Relaxed structures: Cr2As

Films of Cr2As with (001) faces were cut to different thicknesses. Each has the bulk's composition, and bare surfaces. The in-plane lattice was held at the bulk's, and all atoms relaxed.

The (001) surface of Cr2As (P4/nmm), 6.2 Å film, spin-polarized, relaxed in PBEsol (doubtful):
6
Lattice="3.4988 0 0 0 3.4988 0 0 0 17.1245" pbc="T T F"
As 1.749 0 6.649
Cr 0 1.749 6.686
Cr 0 0 8.562
Cr 1.749 1.749 8.562
Cr 1.749 0 10.439
As 0 1.749 10.475

The (001) surface of Cr2As (P4/nmm), 6.2 Å film, spin-polarized, relaxed in r2SCAN (doubtful):
6
Lattice="3.8218 0 0 0 3.8218 0 0 0 17.1245" pbc="T T F"
Cr 0 1.911 6.518
As 1.911 0 6.854
Cr 0 0 8.562
Cr 1.911 1.911 8.562
As 0 1.911 10.271
Cr 1.911 0 10.606

The (001) surface of Cr2As (P4/nmm), 12.4 Å film, spin-polarized, relaxed in PBEsol:
12
Lattice="3.4988 0 0 0 3.4988 0 0 0 23.3457" pbc="T T F"
As 1.749 0 6.632
Cr 0 1.749 6.68
Cr 0 0 8.535
Cr 1.749 1.749 8.535
As 0 1.749 10.303
Cr 1.749 0 10.651
Cr 0 1.749 12.695
As 1.749 0 13.043
Cr 0 0 14.811
Cr 1.749 1.749 14.811
Cr 1.749 0 16.665
As 0 1.749 16.714

The (001) surface of Cr2As (P4/nmm), 12.4 Å film, spin-polarized, relaxed in r2SCAN (doubtful):
12
Lattice="3.8218 0 0 0 3.8218 0 0 0 23.3457" pbc="T T F"
Cr 0 1.911 6.43
As 1.911 0 6.809
Cr 0 0 8.514
Cr 1.911 1.911 8.514
As 0 1.911 10.133
Cr 1.911 0 10.679
Cr 0 1.911 12.666
As 1.911 0 13.213
Cr 0 0 14.832
Cr 1.911 1.911 14.832
As 0 1.911 16.536
Cr 1.911 0 16.916

The (001) surface of Cr2As (P4/nmm), 18.7 Å film, spin-polarized, relaxed in PBEsol (doubtful):
18
Lattice="3.4988 0 0 0 3.4988 0 0 0 29.5668" pbc="T T F"
As 1.749 0 6.627
Cr 0 1.749 6.681
Cr 0 0 8.532
Cr 1.749 1.749 8.532
As 0 1.749 10.301
Cr 1.749 0 10.641
Cr 0 1.749 12.712
As 1.749 0 13.026
Cr 0 0 14.783
Cr 1.749 1.749 14.783
As 0 1.749 16.541
Cr 1.749 0 16.855
Cr 0 1.749 18.926
As 1.749 0 19.266
Cr 0 0 21.035
Cr 1.749 1.749 21.035
Cr 1.749 0 22.886
As 0 1.749 22.939

The (001) surface of Cr2As (P4/nmm), 18.7 Å film, spin-polarized, relaxed in r2SCAN (doubtful):
18
Lattice="3.8218 0 0 0 3.8218 0 0 0 29.5668" pbc="T T F"
Cr 0 1.911 6.352
As 1.911 0 6.726
Cr 0 0 8.43
Cr 1.911 1.911 8.43
As 0 1.911 10.045
Cr 1.911 0 10.604
Cr 0 1.911 12.559
As 1.911 0 13.155
Cr 0 0 14.783
Cr 1.911 1.911 14.783
As 0 1.911 16.412
Cr 1.911 0 17.007
Cr 0 1.911 18.963
As 1.911 0 19.522
Cr 0 0 21.136
Cr 1.911 1.911 21.136
As 0 1.911 22.84
Cr 1.911 0 23.214
